Relaxed structures: Sc4BBrCl4

Films of Sc4BBrCl4 with (010) faces were cut to different thicknesses. Each has the bulk's composition, and bare surfaces. Indices refer to the conventional cell of the ordered crystal (C2/m). The in-plane lattice was held at the bulk's, and all atoms relaxed.

Sc4BBrCl4 (C2/m), relaxed in PBEsol:
{"group": "C2/m", "cell": {"a": 15.838, "b": 3.558, "c": 7.539, "beta": 103.51}, "sites": [["B", "2a", 0, 0, 0], ["Br", "2c", 0, 0, 0.5], ["Cl", "4i", 0.1675, 0.5, 0.3225], ["Cl", "4i", 0.1711, 0.5, 0.8433], ["Sc", "4i", 0.0007, 0.5, 0.2065], ["Sc", "4i", 0.1475, 0, 0.0763]]}

The (010) surface of Sc4BBrCl4 (C2/m), 3.6 Å film, relaxed in r2SCAN:
20
Lattice="7.6142 -0.0283 0 -3.7942 15.6418 0 0 0 14.7789" pbc="T T F"
Br 1.91 7.807 5.467
Cl 2.672 1.684 6.195
Cl 1.148 13.93 6.195
Cl 5.87 2.921 6.319
Cl -2.05 12.693 6.319
B -1.897 7.821 7.145
Sc 5.469 0.517 7.267
Sc 0.474 2.155 7.343
Sc 3.346 13.459 7.343
Sc -1.649 15.096 7.267
Sc 5.243 5.638 7.436
Sc -1.423 9.976 7.436
Sc 0.248 7.275 7.512
Sc 3.572 8.338 7.512
B 0 0 7.634
Cl -0.153 4.872 8.46
Cl 3.973 10.742 8.46
Cl 3.045 6.109 8.584
Cl 0.775 9.505 8.584
Br 3.807 -0.014 9.312

The (010) surface of Sc4BBrCl4 (C2/m), 3.6 Å film, relaxed in PBEsol:
20
Lattice="7.5389 0.0001 0 -3.6992 15.4004 0 0 0 14.7789" pbc="T T F"
Br 1.92 7.7 5.459
Cl 2.705 1.66 6.248
Cl 1.135 13.74 6.248
Cl 5.824 2.928 6.32
Cl -1.985 12.472 6.32
B -1.85 7.7 7.21
Sc 5.374 0.564 7.263
Sc 0.488 2.142 7.299
Sc 3.351 13.258 7.299
Sc -1.534 14.837 7.263
Sc 5.201 5.558 7.48
Sc 0.316 7.137 7.515
Sc 3.524 8.264 7.515
Sc -1.361 9.842 7.48
B 0 0 7.568
Cl -0.135 4.772 8.458
Cl 2.984 6.04 8.531
Cl 0.855 9.36 8.531
Cl 3.975 10.628 8.458
Br 3.769 0 9.32

The (010) surface of Sc4BBrCl4 (C2/m), 5.3 Å film, relaxed in r2SCAN:
30
Lattice="7.6142 -0.0283 0 -3.7942 15.6418 0 0 0 16.5578" pbc="T T F"
Cl 1.862 2.253 6.258
Cl 5.97 2.708 6.293
Cl -2.15 12.905 6.293
Cl 1.958 13.361 6.258
Sc 5.795 5.621 6.511
Br 1.91 7.807 6.46
Sc -1.975 9.993 6.511
Sc 5.994 0.152 6.728
B -1.897 7.821 6.666
Sc -2.174 15.462 6.728
B 0 0 8.279
Br 3.807 -0.014 8.279
Sc 0.205 2.29 8.279
Cl -0.001 5.144 8.279
Cl 4.044 5.084 8.279
Sc 4.031 7.727 8.279
Sc -0.211 7.886 8.279
Cl -0.224 10.53 8.279
Cl 3.821 10.47 8.279
Sc 3.615 13.324 8.279
Sc 5.994 0.152 9.83
Sc -2.174 15.462 9.83
B -1.897 7.821 9.892
Sc 5.795 5.621 10.046
Sc -1.975 9.993 10.046
Br 1.91 7.807 10.098
Cl 1.862 2.253 10.299
Cl 5.97 2.708 10.265
Cl -2.15 12.905 10.265
Cl 1.958 13.361 10.299

The (010) surface of Sc4BBrCl4 (C2/m), 5.3 Å film, relaxed in PBEsol:
30
Lattice="7.5389 0.0001 0 -3.6992 15.4004 0 0 0 16.5578" pbc="T T F"
Cl 1.837 2.23 6.285
Cl 5.922 2.706 6.312
Cl -2.082 12.695 6.312
Cl 2.003 13.17 6.285
Sc 5.792 5.53 6.536
Br 1.92 7.7 6.48
Sc -1.952 9.871 6.536
Sc 5.93 0.18 6.733
B -1.85 7.7 6.676
Sc -2.09 15.221 6.733
B 0 0 8.279
Br 3.769 0 8.279
Sc 0.2 2.28 8.279
Cl 4.052 5.014 8.279
Cl 0.056 5.069 8.279
Sc 4.021 7.622 8.279
Sc -0.181 7.778 8.279
Cl 3.783 10.331 8.279
Cl -0.212 10.387 8.279
Sc 3.639 13.12 8.279
Sc 5.93 0.18 9.825
Sc -2.09 15.221 9.825
B -1.85 7.7 9.882
Sc 5.792 5.53 10.021
Sc -1.952 9.871 10.021
Br 1.92 7.7 10.078
Cl 5.922 2.706 10.245
Cl -2.082 12.695 10.245
Cl 1.837 2.23 10.273
Cl 2.003 13.17 10.273

The (010) surface of Sc4BBrCl4 (C2/m), 7.1 Å film, relaxed in r2SCAN:
40
Lattice="7.6142 -0.0283 0 -3.7942 15.6418 0 0 0 18.3367" pbc="T T F"
Cl 1.768 2.288 6.168
Cl 2.052 13.326 6.168
Cl 5.858 2.634 6.288
Cl -2.038 12.979 6.288
Br 1.91 7.807 6.578
Sc 5.977 0.084 6.743
Sc 5.693 5.588 6.66
B -1.897 7.821 6.667
Sc -1.873 10.025 6.66
Sc -2.157 15.529 6.743
Sc 0.096 2.315 8.148
Sc 3.724 13.299 8.148
B 0 0 8.225
Br 3.807 -0.014 8.221
Sc -0.285 7.826 8.25
Sc 4.105 7.788 8.25
Cl -0.066 5.099 8.286
Cl 3.873 5.127 8.294
Cl -0.053 10.486 8.294
Cl 3.886 10.515 8.286
Cl 1.844 2.665 10.043
Cl 1.976 12.948 10.043
Sc 1.612 0.005 10.087
Cl 5.783 2.694 10.051
B -1.897 7.821 10.112
Br 1.91 7.807 10.116
Cl -1.963 12.92 10.051
Sc 2.208 15.608 10.087
Sc 5.621 5.478 10.189
Sc -1.801 10.136 10.189
Sc -0.26 7.708 11.594
Sc 4.08 7.905 11.594
B 0 0 11.67
Sc 0.024 2.204 11.677
Sc 3.796 13.409 11.677
Br 3.807 -0.014 11.759
Cl -0.141 5.158 12.049
Cl 3.961 10.455 12.049
Cl 3.949 5.505 12.168
Cl -0.129 10.109 12.168

The (010) surface of Sc4BBrCl4 (C2/m), 7.1 Å film, relaxed in PBEsol:
40
Lattice="7.5389 0.0001 0 -3.6992 15.4004 0 0 0 18.3367" pbc="T T F"
Cl 1.73 2.282 6.205
Cl 2.109 13.118 6.205
Cl 5.791 2.636 6.318
Cl -1.952 12.764 6.318
Br 1.92 7.7 6.614
Sc 5.923 0.103 6.736
Sc 5.673 5.497 6.702
B -1.85 7.7 6.723
Sc -1.833 9.903 6.702
Sc -2.083 15.298 6.736
B 0 0 8.231
Br 3.769 0 8.204
Sc 0.078 2.307 8.162
Sc 3.761 13.094 8.162
Cl -0.02 5.037 8.313
Cl 3.86 5.078 8.317
Sc -0.237 7.707 8.287
Sc 4.077 7.693 8.287
Cl -0.021 10.323 8.317
Cl 3.86 10.364 8.313
Sc 1.612 0.007 10.049
Cl 1.829 2.623 10.019
Cl 5.709 2.664 10.023
Cl -1.87 12.737 10.023
Cl 2.011 12.778 10.019
Sc 2.227 15.394 10.049
B -1.85 7.7 10.106
Br 1.92 7.7 10.133
Sc 5.611 5.394 10.175
Sc -1.771 10.007 10.175
B 0 0 11.614
Sc 0.017 2.203 11.634
Sc -0.234 7.598 11.6
Sc 4.073 7.803 11.6
Sc 3.823 13.198 11.634
Br 3.769 0 11.723
Cl -0.102 5.064 12.019
Cl 3.942 10.336 12.019
Cl 3.959 5.418 12.132
Cl -0.119 9.983 12.132
